Relaxed structures: LiAgB2Si2

Hydrostatic pressure was applied to LiAgB2Si2. The atoms and the lattice relaxed at each pressure.

LiAgB2Si2 (P-3m1), unstable to distortion according to a learned potential, relaxed in WC (GPAW):
{"group": "P-3m1", "cell": {"a": 3.422, "c": 7.876}, "sites": [["Ag", "1a", 0, 0, 0], ["B", "2d", "1/3", "2/3", 0.2681], ["Li", "1b", 0, 0, 0.5], ["Si", "2d", "1/3", "2/3", 0.7437]]}

LiAgB2Si2 (P-3m1), unstable to distortion according to a learned potential, relaxed in SCAN (GPAW):
{"group": "P-3m1", "cell": {"a": 3.414, "c": 7.992}, "sites": [["Ag", "1a", 0, 0, 0], ["B", "2d", "1/3", "2/3", 0.2704], ["Li", "1b", 0, 0, 0.5], ["Si", "2d", "1/3", "2/3", 0.7421]]}

LiAgB2Si2 (P-3m1), unstable to distortion according to a learned potential, relaxed in BLYP (SIESTA):
{"group": "P-3m1", "cell": {"a": 3.488, "c": 8.369}, "sites": [["Ag", "1a", 0, 0, 0], ["B", "2d", "1/3", "2/3", 0.2744], ["Li", "1b", 0, 0, 0.5], ["Si", "2d", "1/3", "2/3", 0.7389]]}

LiAgB2Si2 (P-3m1), at 1.5 GPa, relaxed in PBE (VASP):
{"group": "P-3m1", "cell": {"a": 3.42, "c": 7.885}, "sites": [["Ag", "1a", 0, 0, 0], ["B", "2d", "1/3", "2/3", 0.2744], ["Li", "1b", 0, 0, 0.5], ["Si", "2d", "1/3", "2/3", 0.7382]]}

LiAgB2Si2 (P-3m1), at 1.5 GPa, relaxed in WC (GPAW):
{"group": "P-3m1", "cell": {"a": 3.411, "c": 7.778}, "sites": [["Ag", "1a", 0, 0, 0], ["B", "2d", "1/3", "2/3", 0.2704], ["Li", "1b", 0, 0, 0.5], ["Si", "2d", "1/3", "2/3", 0.7421]]}

LiAgB2Si2 (P-3m1), at 1.5 GPa, relaxed in BLYP (SIESTA):
{"group": "P-3m1", "cell": {"a": 3.472, "c": 8.241}, "sites": [["Ag", "1a", 0, 0, 0], ["B", "2d", "1/3", "2/3", 0.2771], ["Li", "1b", 0, 0, 0.5], ["Si", "2d", "1/3", "2/3", 0.7372]]}

LiAgB2Si2 (P-3m1), at 3 GPa, relaxed in PBE (VASP):
{"group": "P-3m1", "cell": {"a": 3.409, "c": 7.792}, "sites": [["Ag", "1a", 0, 0, 0], ["B", "2d", "1/3", "2/3", 0.2762], ["Li", "1b", 0, 0, 0.5], ["Si", "2d", "1/3", "2/3", 0.737]]}

LiAgB2Si2 (P-3m1), at 3 GPa, relaxed in WC (GPAW):
{"group": "P-3m1", "cell": {"a": 3.401, "c": 7.689}, "sites": [["Ag", "1a", 0, 0, 0], ["B", "2d", "1/3", "2/3", 0.2722], ["Li", "1b", 0, 0, 0.5], ["Si", "2d", "1/3", "2/3", 0.7407]]}

LiAgB2Si2 (P-3m1), at 3 GPa, relaxed in BLYP (SIESTA):
{"group": "P-3m1", "cell": {"a": 3.458, "c": 8.131}, "sites": [["Ag", "1a", 0, 0, 0], ["B", "2d", "1/3", "2/3", 0.2787], ["Li", "1b", 0, 0, 0.5], ["Si", "2d", "1/3", "2/3", 0.7365]]}

LiAgB2Si2 (P-3m1), at 4.5 GPa, relaxed in PBE (VASP):
{"group": "P-3m1", "cell": {"a": 3.399, "c": 7.704}, "sites": [["Ag", "1a", 0, 0, 0], ["B", "2d", "1/3", "2/3", 0.2778], ["Li", "1b", 0, 0, 0.5], ["Si", "2d", "1/3", "2/3", 0.7359]]}

LiAgB2Si2 (P-3m1), at 4.5 GPa, relaxed in WC (GPAW):
{"group": "P-3m1", "cell": {"a": 3.391, "c": 7.607}, "sites": [["Ag", "1a", 0, 0, 0], ["B", "2d", "1/3", "2/3", 0.274], ["Li", "1b", 0, 0, 0.5], ["Si", "2d", "1/3", "2/3", 0.7395]]}

LiAgB2Si2 (P-3m1), at 4.5 GPa, relaxed in BLYP (SIESTA):
{"group": "P-3m1", "cell": {"a": 3.445, "c": 8.031}, "sites": [["Ag", "1a", 0, 0, 0], ["B", "2d", "1/3", "2/3", 0.2804], ["Li", "1b", 0, 0, 0.5], ["Si", "2d", "1/3", "2/3", 0.7355]]}

LiAgB2Si2 (P-3m1), at 6 GPa, relaxed in PBE (VASP):
{"group": "P-3m1", "cell": {"a": 3.389, "c": 7.624}, "sites": [["Ag", "1a", 0, 0, 0], ["B", "2d", "1/3", "2/3", 0.2792], ["Li", "1b", 0, 0, 0.5], ["Si", "2d", "1/3", "2/3", 0.7348]]}

LiAgB2Si2 (P-3m1), at 6 GPa, relaxed in WC (GPAW):
{"group": "P-3m1", "cell": {"a": 3.382, "c": 7.528}, "sites": [["Ag", "1a", 0, 0, 0], ["B", "2d", "1/3", "2/3", 0.2756], ["Li", "1b", 0, 0, 0.5], ["Si", "2d", "1/3", "2/3", 0.7383]]}

LiAgB2Si2 (P-3m1), at 6 GPa, relaxed in SCAN (GPAW):
{"group": "P-3m1", "cell": {"a": 3.374, "c": 7.645}, "sites": [["Ag", "1a", 0, 0, 0], ["B", "2d", "1/3", "2/3", 0.2776], ["Li", "1b", 0, 0, 0.5], ["Si", "2d", "1/3", "2/3", 0.7374]]}

LiAgB2Si2 (P-3m1), at 6 GPa, relaxed in BLYP (SIESTA):
{"group": "P-3m1", "cell": {"a": 3.434, "c": 7.942}, "sites": [["Ag", "1a", 0, 0, 0], ["B", "2d", "1/3", "2/3", 0.2816], ["Li", "1b", 0, 0, 0.5], ["Si", "2d", "1/3", "2/3", 0.7347]]}
